Relaxed structures: HfZr2S6

A uniaxial stress strained a sheet of HfZr2S6 in its plane, at right angles to a shortest lattice vector. Positive strain is tensile. The atoms and the rest of the lattice relaxed, so that the only stress is the imposed one.

A sheet of HfZr2S6, +0.75% uniaxial strain in its plane, at right angles to a shortest lattice vector, relaxed in PBEsol (VASP):
9
Lattice="9.4697 -1.8077 0 0 3.6155 0 0 0 15.9232" pbc="T T F"
S 5.237 0 6.523
S 2.124 1.808 6.522
S 8.407 1.808 6.512
Hf 3.156 0 7.962
Zr 0.006 1.808 7.955
Zr 6.306 1.808 7.968
S 1.075 0 9.4
S 7.374 0 9.411
S 4.187 1.808 9.401

A sheet of HfZr2S6, +1.5% uniaxial strain in its plane, at right angles to a shortest lattice vector, relaxed in PBEsol (VASP):
9
Lattice="9.5402 -1.8055 0 0 3.6109 0 0 0 15.9232" pbc="T T F"
S 5.272 0 6.529
S 2.136 1.805 6.527
S 8.466 1.805 6.518
Hf 3.179 0 7.962
Zr 0.006 1.805 7.954
Zr 6.352 1.805 7.969
S 1.087 0 9.394
S 7.433 0 9.405
S 4.222 1.805 9.396

A sheet of HfZr2S6, +3% uniaxial strain in its plane, at right angles to a shortest lattice vector, relaxed in PBEsol (VASP):
9
Lattice="9.6812 -1.8014 0 0 3.6027 0 0 0 15.9232" pbc="T T F"
S 5.342 0 6.54
S 2.161 1.801 6.537
S 8.584 1.801 6.529
Hf 3.226 0 7.962
Zr 0.006 1.801 7.954
Zr 6.446 1.801 7.969
S 1.111 0 9.383
S 7.55 0 9.394
S 4.291 1.801 9.386

A sheet of HfZr2S6, +3% uniaxial strain in its plane, at right angles to a shortest lattice vector, other dimensions held, relaxed in PBEsol (VASP):
9
Lattice="9.6812 -1.8104 0 0 3.6208 0 0 0 15.9232" pbc="T T F"
S 5.344 0 6.545
S 2.163 1.81 6.542
S 8.586 1.81 6.533
Hf 3.226 0 7.962
Zr 0.006 1.81 7.954
Zr 6.446 1.81 7.969
S 1.108 0 9.379
S 7.547 0 9.39
S 4.289 1.81 9.381
